Computed properties of Ba2YAu5S6 (C2/m)

This crystal was modelled from Ba2YAg5S6 (C2/m) by replacing Ag by Au.

How was it computed?
The geometry is from PBEsol (our DFT code, 420 eV cutoff) under symmetry constraints. Single-point runs followed with the hybrid HSE06 (our DFT code) and HLE17 (VASP). Values from the machine-learned potential PET-MAD-S 1.6 follow a separate relaxation.

Computing times, on virtual CPUs of a shared AMD EPYC server
Method | k-points | One run
PBEsol (our DFT code) | 7×7×3 | 1.8 min on 1 CPU
HLE17 (VASP) | 7×7×3 | not given
r2SCAN (our DFT code) | 7×7×3 | 85 s on 1 CPU
HSE06 (our DFT code) | 4×4×2 | 64 s on 2 CPUs
DD-r2SCANH (our DFT code) | 4×4×2 | 88 s on 2 CPUs
PET-MAD-S 1.6 | n/a | under 1 s on 1 CPU
One run is the wall time to compute the 14-atom cell from scratch, at fixed geometry with those k-points, plus any analysis of its bands, orbitals and charges, which differs between methods. One run of DD-r2SCANH (our DFT code) leaves out the run for its permittivity.

A machine-learned potential finds that this structure, once disturbed, distorts and gains at least 65 meV per atom. The formation energy's elemental references include the S8 molecule. HLE17 is the meta-GGA TPSS with its exchange raised by a quarter and its correlation halved, for band gaps.

Where are the atoms?
Monoclinic, C2/m (No. 12), with a = 13.948 Å, b = 4.182 Å, c = 10.676 Å, β = 93.8°
S 4i (0.1293, 0, 0.4513), 4i (0.1593, 0, 0.0903), 4i (0.4117, 0, 0.2619)
Y 2d (0, 1/2, 1/2)
Au 2a (0, 0, 0), 4i (0.0117, 0, 0.2700), 4i (0.3647, 0, 0.0354)
Ba 4i (0.2539, 0, 0.7150)

Ba has 7 S at 3.14 to 3.25 Å.

What does the calculation predict?
Property | Method and value
Band gap (eV) | PBEsol gives 0.56, HSE06 gives 1.42, HLE17 gives 1.53
Formation energy (eV/atom) | PBEsol gives −0.953, PET-MAD-S 1.6 gives −1.089
Volume per atom (Å³) | PBEsol gives 22.20, PET-MAD-S 1.6 gives 23.41
Bulk modulus (GPa) | PBEsol gives 56
Harmonic-mean electron mass (m_e) | PBEsol gives 0.408
Harmonic-mean hole mass (m_e) | PBEsol gives 0.49
Shear modulus (GPa) | PBEsol gives 18
Debye temperature from elasticity (K) | PBEsol gives 177

In PBEsol the gap is indirect; the valence edge is mainly S p and Au d.

What is known of its stability?
At 0 K, PBEsol finds a vibration that is very soft or unstable.